Relaxed structures: Cd7SSe2Te4

One point defect at a time was put into Cd7SSe2Te4: Cd vacancy (site 3 of 7); Cd vacancy (site 4 of 7); Te vacancy (site 1 of 4). The perfect cell has 28 atoms. Its lattice was held, and the atoms relaxed.

Cd7SSe2Te4 (Cm), relaxed in r2SCAN:
{"group": "Cm", "cell": {"a": 32.088, "b": 4.486, "c": 6.304, "beta": 101.31}, "sites": [["Cd", "2a", 0.07, 0.5, 0.5518], ["Cd", "2a", 0.1485, 0, 0.1296], ["Cd", "2a", 0.2205, 0.5, 0.7363], ["Cd", "2a", 0.2825, 0, 0.3192], ["Cd", "2a", 0.3491, 0.5, 0.8317], ["Cd", "2a", 0.4303, 0, 0.4131], ["Cd", "2a", 0.4991, 0.5, 0.014], ["S", "2a", 0.2826, 0.5, 0.5325], ["Se", "2a", 0.2193, 0, 0.9705], ["Se", "2a", 0.5, 0, 0.2459], ["Te", "2a", 0.0716, 0, 0.8219], ["Te", "2a", 0.1473, 0.5, 0.3991], ["Te", "2a", 0.3528, 0, 0.1063], ["Te", "2a", 0.4266, 0.5, 0.6782]]}

Cd7SSe2Te4 (Cm), relaxed in PBEsol:
{"group": "Cm", "cell": {"a": 31.76, "b": 4.441, "c": 6.247, "beta": 101.32}, "sites": [["Cd", "2a", 0.001, 0, 0.9867], ["Cd", "2a", 0.0697, 0.5, 0.5866], ["Cd", "2a", 0.151, 0, 0.1682], ["Cd", "2a", 0.2173, 0.5, 0.6804], ["Cd", "2a", 0.2796, 0, 0.264], ["Cd", "2a", 0.3515, 0.5, 0.8702], ["Cd", "2a", 0.4301, 0, 0.4479], ["S", "2a", 0.2175, 0, 0.4678], ["Se", "2a", 0, 0.5, 0.7543], ["Se", "2a", 0.2807, 0.5, 0.0294], ["Te", "2a", 0.0736, 0, 0.3218], ["Te", "2a", 0.1471, 0.5, 0.8936], ["Te", "2a", 0.3528, 0, 0.601], ["Te", "2a", 0.4284, 0.5, 0.178]]}

Cd7SSe2Te4 (Cm), relaxed in r2SCAN+D3(BJ)-ATM:
{"group": "Cm", "cell": {"a": 31.947, "b": 4.466, "c": 6.273, "beta": 101.3}, "sites": [["Cd", "2a", 0.07, 0.5, 0.5514], ["Cd", "2a", 0.1485, 0, 0.1292], ["Cd", "2a", 0.2205, 0.5, 0.7369], ["Cd", "2a", 0.2826, 0, 0.3201], ["Cd", "2a", 0.3491, 0.5, 0.8316], ["Cd", "2a", 0.4303, 0, 0.4127], ["Cd", "2a", 0.4991, 0.5, 0.0139], ["S", "2a", 0.2825, 0.5, 0.5322], ["Se", "2a", 0.2194, 0, 0.9706], ["Se", "2a", 0.5, 0, 0.2458], ["Te", "2a", 0.0716, 0, 0.8219], ["Te", "2a", 0.1474, 0.5, 0.3992], ["Te", "2a", 0.3527, 0, 0.1065], ["Te", "2a", 0.4265, 0.5, 0.6782]]}

A neutral Cd vacancy (site 3 of 7) in Cd7SSe2Te4 (Cm), 28-atom cell, relaxed in r2SCAN:
27
Lattice="-1.2475 -4.4858 6.1798 1.2475 -4.4858 -6.1798 16.0441 2.2429 0.0281" pbc="T T T"
Te 14.839 -2.243 -5.083
Te 3.566 -4.483 -4.327
Cd 14.494 -4.481 -3.373
S 7.507 -4.491 -3.277
Cd 2.851 -6.625 -2.591
Cd 2.838 -2.344 -2.596
Te 11.811 -4.483 -2.457
Cd 7.294 -2.317 -1.965
Se 0.369 -6.729 -1.558
Se 0.361 -2.235 -1.558
Cd 11.422 -6.723 -0.755
Cd 11.375 -2.248 -0.761
Te 4.787 -6.863 -0.562
Te 4.775 -2.112 -0.567
Cd 0.061 -4.483 -0.13
Cd 0.214 0.004 0
Se 8.953 -6.747 0.223
Se 8.919 -2.229 0.223
Cd 4.624 -4.485 1.006
Te 13.52 -2.24 1.101
Cd 8.57 -4.49 1.651
Cd 8.471 0 1.712
Te 1.934 -4.483 1.987
Cd 13.247 -4.488 2.8
S 6.332 -4.49 2.926
Te 10.564 -4.489 3.729
Cd 6.067 -2.177 4.222

A neutral Cd vacancy (site 3 of 7) in Cd7SSe2Te4 (Cm), 28-atom cell, relaxed in PBEsol:
27
Lattice="-1.2361 -4.4408 6.1237 1.2361 -4.4408 -6.1237 15.8802 2.2204 0.0243" pbc="T T T"
Te 14.704 -2.221 -5.05
Cd 9.597 -4.44 -4.409
Te 3.612 -4.439 -4.314
S 7.38 -4.445 -3.254
Cd 14.347 -4.433 -3.35
Cd 2.848 -6.547 -2.575
Cd 2.838 -2.334 -2.581
Te 11.684 -4.436 -2.438
Cd 7.19 -2.288 -1.939
Se 0.38 -6.663 -1.555
Se 0.376 -2.212 -1.553
Cd 11.306 -6.657 -0.75
Cd 11.249 -2.223 -0.755
Te 4.72 -6.855 -0.521
Te 4.706 -2.03 -0.526
Cd 0.063 -4.438 -0.136
Cd 0.245 0.004 0.005
Se 8.853 -6.683 0.223
Se 8.811 -2.202 0.223
Cd 4.579 -4.441 0.963
Te 13.38 -2.217 1.082
Cd 8.473 -4.445 1.644
Te 1.922 -4.439 1.96
Cd 13.118 -4.446 2.767
S 6.248 -4.444 2.898
Te 10.459 -4.445 3.691
Cd 5.978 -2.158 4.194

A neutral Cd vacancy (site 3 of 7) in Cd7SSe2Te4 (Cm), 28-atom cell, relaxed in r2SCAN+D3(BJ)-ATM:
27
Lattice="-1.2412 -4.4658 6.1488 1.2412 -4.4658 -6.1488 15.9733 2.2329 0.0299" pbc="T T T"
Te 14.79 -2.233 -5.061
Cd 9.653 -4.464 -4.447
Te 3.588 -4.464 -4.309
Cd 14.426 -4.46 -3.355
S 7.438 -4.47 -3.27
Cd 2.853 -6.592 -2.572
Cd 2.842 -2.339 -2.577
Te 11.747 -4.463 -2.452
Cd 7.246 -2.303 -1.956
Se 0.373 -6.701 -1.556
Se 0.369 -2.225 -1.553
Cd 11.318 -2.239 -0.757
Cd 11.377 -6.692 -0.747
Te 4.763 -6.867 -0.53
Te 4.749 -2.067 -0.535
Cd 0.061 -4.464 -0.133
Cd 0.236 0.004 0.002
Se 8.911 -6.718 0.22
Se 8.869 -2.218 0.221
Cd 4.605 -4.465 0.988
Te 13.459 -2.23 1.092
Cd 8.53 -4.47 1.642
Te 1.927 -4.464 1.976
Cd 13.192 -4.469 2.788
S 6.299 -4.469 2.915
Te 10.519 -4.469 3.708
Cd 6.029 -2.169 4.201

A neutral Cd vacancy (site 4 of 7) in Cd7SSe2Te4 (Cm), 28-atom cell, spin-polarized, relaxed in r2SCAN:
27
Lattice="-1.2475 -4.4858 6.1798 1.2475 -4.4858 -6.1798 16.0441 2.2429 0.0281" pbc="T T T"
Cd 5.997 -4.511 -5.086
Te 14.776 -2.246 -5.073
Te 3.253 -4.52 -4.225
Cd 14.456 -4.498 -3.388
S 7.613 -4.499 -3.204
Cd 2.934 -2.241 -2.565
Cd 2.795 -6.733 -2.51
Te 11.791 -4.486 -2.441
Se 0.414 -2.242 -1.573
Se 16.353 -4.488 -1.514
Cd 11.362 -6.732 -0.752
Cd 11.218 -2.234 -0.793
Te 5.059 -2.249 -0.666
Te 4.877 -6.733 -0.621
Cd 16.062 -2.228 -0.081
Se 8.928 -6.726 0.243
Se 8.794 -2.237 0.195
Cd 4.743 -4.474 1.1
Te 13.455 -2.239 1.058
Cd 8.534 -4.447 1.671
Cd 8.522 -0.029 1.668
Te 1.985 -4.455 1.941
Cd 13.263 -4.473 2.797
S 6.372 -4.47 2.972
Te 10.579 -4.481 3.732
Cd 6.168 -2.243 4.128
Cd -1.185 -4.502 6.074

A neutral Cd vacancy (site 4 of 7) in Cd7SSe2Te4 (Cm), 28-atom cell, spin-polarized, relaxed in PBEsol (doubtful):
27
Lattice="-1.2361 -4.4408 6.1237 1.2361 -4.4408 -6.1237 15.8802 2.2204 0.0243" pbc="T T T"
Te 14.611 -2.22 -5.024
Te 3.228 -4.46 -4.174
Cd 14.304 -4.451 -3.351
S 7.502 -4.461 -3.197
Cd 2.782 -6.661 -2.49
Cd 2.942 -2.213 -2.486
Te 11.658 -4.442 -2.418
Se 0.309 -6.66 -1.521
Se 0.421 -2.215 -1.543
Te 5.167 -2.238 -0.773
Cd 11.109 -2.215 -0.77
Cd 11.222 -6.662 -0.74
Te 4.813 -6.668 -0.583
Cd 0.025 -4.422 -0.092
Se 8.683 -2.22 0.156
Se 8.807 -6.659 0.253
Cd 4.686 -4.333 1.04
Cd 4.686 -0.137 1.022
Te 13.317 -2.217 1.058
Cd 8.444 -4.375 1.661
Cd 8.424 -0.06 1.653
Te 1.972 -4.418 1.936
Cd 13.129 -4.427 2.785
S 6.279 -4.419 2.934
Te 10.463 -4.437 3.708
Cd 6.074 -2.217 4.093
Cd -1.176 -4.45 6.04

A neutral Cd vacancy (site 4 of 7) in Cd7SSe2Te4 (Cm), 28-atom cell, spin-polarized, relaxed in r2SCAN+D3(BJ)-ATM:
27
Lattice="-1.2412 -4.4658 6.1488 1.2412 -4.4658 -6.1488 15.9733 2.2329 0.0299" pbc="T T T"
Cd 5.978 -4.519 -5.069
Te 14.712 -2.237 -5.045
Te 3.249 -4.506 -4.204
Cd 14.385 -4.482 -3.369
S 7.564 -4.464 -3.164
Cd 2.779 -6.703 -2.489
Cd 2.969 -2.229 -2.549
Te 11.726 -4.471 -2.43
Se 0.442 -2.232 -1.569
Se 16.274 -4.468 -1.502
Cd 11.134 -2.222 -0.8
Cd 11.306 -6.706 -0.739
Te 5.14 -2.238 -0.697
Te 4.848 -6.702 -0.604
Cd 15.983 -2.212 -0.078
Se 8.703 -2.229 0.176
Se 8.879 -6.697 0.251
Te 13.376 -2.229 1.042
Cd 4.728 -4.421 1.086
Cd 8.485 -4.426 1.672
Cd 8.468 -0.032 1.666
Te 1.981 -4.428 1.928
Cd 13.221 -4.449 2.789
S 6.331 -4.466 2.98
Te 10.535 -4.458 3.709
Cd 6.128 -2.234 4.114
Cd -1.174 -4.487 6.045

A neutral Te vacancy (site 1 of 4) in Cd7SSe2Te4 (Cm), 28-atom cell, relaxed in r2SCAN:
27
Lattice="-1.2475 -4.4858 6.1798 1.2475 -4.4858 -6.1798 16.0441 2.2429 0.0281" pbc="T T T"
Te 14.958 -2.252 -5.231
Cd 5.105 -4.474 -4.54
Cd 9.677 -4.471 -4.452
Cd 14.518 -4.43 -3.454
S 7.417 -4.474 -3.167
Cd 3.17 -2.756 -2.787
Cd 3.127 -6.307 -2.749
Te 11.811 -4.455 -2.482
Cd 7.235 -2.207 -1.81
Se 0.517 -6.591 -1.71
Se 0.567 -2.39 -1.712
Cd 11.444 -6.735 -0.831
Cd 11.4 -2.24 -0.751
Te 4.728 -6.86 -0.443
Te 4.699 -2.086 -0.443
Cd 0.156 -4.479 -0.023
Se 8.987 -6.743 0.244
Se 8.938 -2.226 0.277
Cd 4.601 -4.471 1.051
Te 13.569 -2.244 1.105
Cd 8.594 -4.498 1.711
Te 1.957 -4.499 2.14
Cd 13.342 -4.551 2.722
S 6.348 -4.485 2.976
Te 10.654 -4.522 3.711
Cd 6.012 -2.264 4.354
Cd 14.748 -2.255 5.424

A neutral Te vacancy (site 1 of 4) in Cd7SSe2Te4 (Cm), 28-atom cell, relaxed in PBEsol:
27
Lattice="-1.2361 -4.4408 6.1237 1.2361 -4.4408 -6.1237 15.8802 2.2204 0.0243" pbc="T T T"
Te 14.797 -2.227 -5.192
Cd 5.062 -4.434 -4.509
Cd 9.582 -4.428 -4.405
Cd 14.378 -4.386 -3.426
S 7.336 -4.432 -3.138
Cd 3.146 -2.734 -2.765
Cd 3.114 -6.206 -2.742
Te 11.696 -4.408 -2.462
Cd 7.156 -2.185 -1.796
Se 0.531 -6.517 -1.706
Se 0.574 -2.372 -1.701
Cd 11.323 -6.667 -0.829
Cd 11.284 -2.217 -0.745
Te 4.665 -6.804 -0.433
Te 4.645 -2.064 -0.431
Cd 0.162 -4.439 -0.022
Se 8.888 -6.677 0.241
Se 8.842 -2.205 0.274
Cd 4.544 -4.433 1.045
Te 13.434 -2.221 1.089
Cd 8.504 -4.454 1.698
Te 1.934 -4.451 2.14
Cd 13.209 -4.503 2.695
S 6.276 -4.442 2.95
Te 10.546 -4.478 3.674
Cd 5.937 -2.246 4.316
Cd 14.59 -2.229 5.363

A neutral Te vacancy (site 1 of 4) in Cd7SSe2Te4 (Cm), 28-atom cell, relaxed in r2SCAN+D3(BJ)-ATM:
27
Lattice="-1.2412 -4.4658 6.1488 1.2412 -4.4658 -6.1488 15.9733 2.2329 0.0299" pbc="T T T"
Te 14.914 -2.242 -5.204
Cd 5.086 -4.457 -4.568
Cd 9.625 -4.449 -4.428
Cd 14.455 -4.406 -3.424
S 7.366 -4.454 -3.159
Cd 3.11 -6.218 -2.767
Cd 3.146 -2.792 -2.797
Te 11.755 -4.433 -2.469
Cd 7.195 -2.198 -1.803
Se 0.529 -6.552 -1.699
Se 0.577 -2.389 -1.697
Cd 11.406 -6.705 -0.817
Cd 11.347 -2.23 -0.736
Te 4.69 -6.824 -0.45
Te 4.662 -2.088 -0.45
Cd 0.164 -4.462 -0.003
Se 8.949 -6.713 0.242
Se 8.89 -2.216 0.277
Cd 4.566 -4.454 1.061
Te 13.51 -2.234 1.109
Cd 8.556 -4.479 1.704
Te 1.941 -4.477 2.165
Cd 13.288 -4.536 2.72
S 6.319 -4.466 2.967
Te 10.609 -4.504 3.695
Cd 5.98 -2.253 4.333
Cd 14.725 -2.244 5.407
